Relaxed structures: KCl

In KCl, one Cl atom in 16 was replaced by S, Se or Te. All runs used one cell of 32 atoms, in which the atoms and the lattice relaxed.

S substituting for Cl in KCl (Fm-3m), 1 in 16, spin-polarized, relaxed in PBEsol (Quantum ESPRESSO):
{"group": "Im-3m", "cell": {"a": 12.467}, "sites": [["Cl", "6b", 0, 0, 0.5], ["Cl", "24h", 0, 0.2505, 0.2505], ["K", "8c", 0.25, 0.25, 0.25], ["K", "12d", 0, 0.25, 0.5], ["K", "12e", 0, 0, 0.2533], ["S", "2a", 0, 0, 0]]}

Te substituting for Cl in KCl (Fm-3m), 1 in 16, spin-polarized, relaxed in PBEsol (Quantum ESPRESSO):
{"group": "Im-3m", "cell": {"a": 12.572}, "sites": [["Cl", "6b", 0, 0, 0.5], ["Cl", "24h", 0, 0.2518, 0.2518], ["K", "8c", 0.25, 0.25, 0.25], ["K", "12d", 0, 0.25, 0.5], ["K", "12e", 0, 0, 0.2635], ["Te", "2a", 0, 0, 0]]}
